Relaxed structures: Mn3Fe4Co

Hydrostatic pressure was applied to Mn3Fe4Co. The atoms and the lattice relaxed at each pressure.

Mn3Fe4Co (P2/m), at 5 GPa, spin-polarized, relaxed in PBEsol (VASP):
{"group": "P2/m", "cell": {"a": 2.379, "b": 3.933, "c": 9.025, "beta": 95.04}, "sites": [["Co", "1b", 0, 0.5, 0], ["Fe", "2m", 0.1232, 0, 0.3753], ["Fe", "2m", 0.3754, 0, 0.1257], ["Mn", "1h", 0.5, 0.5, 0.5], ["Mn", "2n", 0.2522, 0.5, 0.7466]]}

Mn3Fe4Co (P2/m), at 10 GPa, spin-polarized, relaxed in PBEsol (VASP):
{"group": "P2/m", "cell": {"a": 2.363, "b": 3.907, "c": 8.972, "beta": 94.93}, "sites": [["Co", "1b", 0, 0.5, 0], ["Fe", "2m", 0.1219, 0, 0.3752], ["Fe", "2m", 0.3756, 0, 0.1256], ["Mn", "1h", 0.5, 0.5, 0.5], ["Mn", "2n", 0.255, 0.5, 0.747]]}

Mn3Fe4Co (P2/m), at 15 GPa, spin-polarized, relaxed in PBEsol (VASP):
{"group": "P2/m", "cell": {"a": 2.348, "b": 3.882, "c": 8.924, "beta": 94.78}, "sites": [["Co", "1b", 0, 0.5, 0], ["Fe", "2m", 0.1204, 0, 0.3751], ["Fe", "2m", 0.3755, 0, 0.1255], ["Mn", "1h", 0.5, 0.5, 0.5], ["Mn", "2n", 0.2596, 0.5, 0.7474]]}

Mn3Fe4Co (P2/m), at 20 GPa, spin-polarized, relaxed in PBEsol (VASP):
{"group": "P2/m", "cell": {"a": 2.331, "b": 3.854, "c": 8.887, "beta": 94.29}, "sites": [["Co", "1b", 0, 0.5, 0], ["Fe", "2m", 0.1163, 0, 0.375], ["Fe", "2m", 0.3734, 0, 0.1254], ["Mn", "1h", 0.5, 0.5, 0.5], ["Mn", "2n", 0.2705, 0.5, 0.748]]}
